Relaxed structures: Ca5Pd4Ag

Films of Ca5Pd4Ag with (101) faces were cut to different thicknesses. Each has the bulk's composition, and bare surfaces. Indices refer to the conventional cell of the ordered crystal (P4/mmm). The in-plane lattice was held at the bulk's, and all atoms relaxed.

The (101) surface of Ca5Pd4Ag (P4/mmm), 3.4 Å film, relaxed in r2SCAN:
10
Lattice="18.0545 0 0 0 3.5416 0 0 0 15.7653" pbc="T T F"
Ca 10.124 0 6.213
Pd 1.226 1.771 6.778
Ca 3.299 0 7.603
Pd 5.592 1.771 7.717
Ca 17.361 0 7.883
Ag 8.334 1.771 7.883
Pd 11.075 1.771 8.048
Ca 13.369 0 8.162
Pd 15.442 1.771 8.987
Ca 6.543 0 9.552

The (101) surface of Ca5Pd4Ag (P4/mmm), 3.4 Å film, relaxed in PBEsol:
10
Lattice="17.8723 0 0 0 3.5039 0 0 0 15.7653" pbc="T T F"
Ca 10.01 0 6.226
Pd 1.217 1.752 6.784
Ca 3.286 0 7.554
Pd 5.558 1.752 7.698
Ca 17.186 0 7.883
Ag 8.25 1.752 7.883
Pd 10.942 1.752 8.067
Ca 13.213 0 8.211
Pd 15.282 1.752 8.981
Ca 6.49 0 9.539

The (101) surface of Ca5Pd4Ag (P4/mmm), 6.9 Å film, relaxed in r2SCAN:
20
Lattice="18.0545 0 0 0 3.5416 0 0 0 19.2007" pbc="T T F"
Ca 10.333 0 6.385
Pd 1.246 1.771 7.052
Ca 13.785 0 7.454
Ag 7.948 1.771 7.463
Pd 5.198 1.771 7.762
Ca 17.321 0 7.946
Ca 2.992 0 8.396
Pd 11.701 1.771 8.413
Pd 15.171 1.771 9.316
Ca 6.305 0 9.57
Ca 9.669 0 9.631
Pd 0.803 1.771 9.885
Ca 12.982 0 10.805
Pd 4.274 1.771 10.787
Ca 16.708 0 11.255
Pd 10.776 1.771 11.439
Ca 2.19 0 11.747
Ag 8.027 1.771 11.738
Pd 14.728 1.771 12.149
Ca 5.641 0 12.816

The (101) surface of Ca5Pd4Ag (P4/mmm), 6.9 Å film, relaxed in PBEsol:
20
Lattice="17.8723 0 0 0 3.5039 0 0 0 19.2007" pbc="T T F"
Ca 10.237 0 6.426
Pd 1.227 1.752 7.074
Ca 13.65 0 7.474
Ag 7.881 1.752 7.481
Pd 5.156 1.752 7.793
Ca 17.133 0 7.956
Ca 2.963 0 8.409
Pd 11.581 1.752 8.445
Pd 15.013 1.752 9.332
Ca 6.267 0 9.578
Ca 9.547 0 9.623
Pd 0.8 1.752 9.869
Ca 12.85 0 10.792
Pd 4.233 1.752 10.755
Ca 16.552 0 11.245
Pd 10.658 1.752 11.408
Ca 2.163 0 11.727
Ag 7.932 1.752 11.72
Pd 14.586 1.752 12.127
Ca 5.576 0 12.775

The (101) surface of Ca5Pd4Ag (P4/mmm), 10.3 Å film, relaxed in r2SCAN:
30
Lattice="18.0545 0 0 0 3.5416 0 0 0 22.6362" pbc="T T F"
Ca 10.276 0 6.451
Pd 1.283 1.771 7.061
Ca 13.814 0 7.337
Pd 5.14 1.771 7.419
Ag 7.976 1.771 7.585
Ca 17.364 0 7.979
Pd 11.759 1.771 8.342
Ca 2.95 0 8.475
Ca 6.141 0 9.334
Pd 15.201 1.771 9.263
Ca 9.807 0 9.796
Pd 0.76 1.771 9.925
Ca 13.171 0 10.69
Pd 4.199 1.771 10.742
Ca 16.668 0 11.318
Ag 7.64 1.771 11.318
Ca 2.11 0 11.946
Pd 11.082 1.771 11.894
Pd 14.521 1.771 12.711
Ca 5.474 0 12.84
Ca 9.14 0 13.303
Pd 0.08 1.771 13.374
Ca 12.331 0 14.161
Pd 3.521 1.771 14.294
Ca 15.971 0 14.657
Ag 7.305 1.771 15.051
Pd 10.141 1.771 15.217
Ca 1.467 0 15.3
Pd 13.998 1.771 15.575
Ca 5.005 0 16.185

The (101) surface of Ca5Pd4Ag (P4/mmm), 10.3 Å film, relaxed in PBEsol (doubtful: this method may have relaxed the cell to another structure than the given one):
30
Lattice="17.8723 0 0 0 3.5039 0 0 0 22.6362" pbc="T T F"
Ca 10.161 0 6.402
Ca 13.776 0 7.21
Pd 1.717 1.752 7.229
Pd 4.764 1.752 7.509
Ag 7.704 1.752 7.471
Ca 17.42 0 7.919
Pd 11.659 1.752 8.243
Ca 2.899 0 8.98
Pd 15.206 1.752 9.122
Ca 6.029 0 9.337
Ca 9.601 0 9.635
Pd 0.697 1.752 10.052
Ca 13.076 0 10.434
Pd 4.271 1.752 11.083
Ca 16.5 0 11.318
Ag 7.563 1.752 11.318
Pd 10.856 1.752 11.553
Ca 2.05 0 12.202
Pd 14.429 1.752 12.585
Ca 5.526 0 13.002
Ca 9.097 0 13.299
Pd 17.793 1.752 13.515
Ca 12.228 0 13.657
Pd 3.468 1.752 14.394
Ca 15.579 0 14.717
Pd 10.363 1.752 15.127
Ag 7.423 1.752 15.166
Ca 1.351 0 15.426
Pd 13.409 1.752 15.408
Ca 4.966 0 16.234
